Magnetic moments of V6Ni7Si2 (Fd-3m)

The starting structure is that of Ni7Zn6Ge2 (Fd-3m), with Zn replaced by V, and Ge replaced by Si.

VASP relaxed the atoms and the lattice in PBE, with PBE PAW potentials (Si, V_pv, Ni_pv), a 520 eV cutoff, Gaussian smearing of 0.1 eV and 4×4×4 k-points along the computed cell's own vectors. The spins are collinear and spin–orbit coupling is left out, so no moment has an orbital part. An atom's moment is the part within a sphere round it, so the atoms' moments needn't add up to the cell's.

Computing times, on virtual CPUs of a shared server
Method | k-points | Work | Runs | Total CPU time
PBE (VASP) | 4×4×4 | 1 cell of 30 atoms, relaxed | 2 | 2.1 h
A total includes any relaxation, mostly from another method's geometry, and further runs for band edges, spin states, other properties or references, whose cells and meshes can differ.

A machine-learned potential finds that the relaxed structure, once disturbed, distorts and gains about 42 meV per atom or more. The PBE formation energy is against the pure elements, each relaxed by the same method, and has no fitted corrections. In a test on known compounds, such values lay typically 0.05 eV per atom from measured enthalpies, and over 0.18 in one case of ten. It doesn't show whether the crystal is stable against other compounds.

Property | Method and value
Net spin moment of the 30-atom cell | PBE gives 2.80 μB
Formation energy | PBE gives −0.160 eV/atom
Volume | PBE gives 12.15 Å³ per atom

In PBE the state given has parallel spins, and no gap or one of under 0.1 eV. Its spins started with sizes of 2.5 μB on V and 1.5 μB on Ni. The crystal was relaxed from a start with parallel spins. No other order was tried, so the true one is left open. The relaxation kept the symmetry of the atoms and their starting spins. Any distortions of under 0.02 Å were then averaged out.

The crystal is cubic, Fd-3m (No. 227, origin choice 1), with a = 11.340 Å. These and the sites are of the conventional cell, and the computed one has 30 atoms.

Element | Site | Position | Spin moment in PBE (μB)
Si | 16d | 0.1250, 0.1250, 0.6250 | 0.00
V | 32e | 0.0940, 0.0940, 0.4060 | 0.18
V | 16c | 0.1250, 0.1250, 0.1250 | 0.18
Ni | 48f | 0, 0, 0.2320 | 0.01
Ni | 8a | 0, 0, 0 | 0.18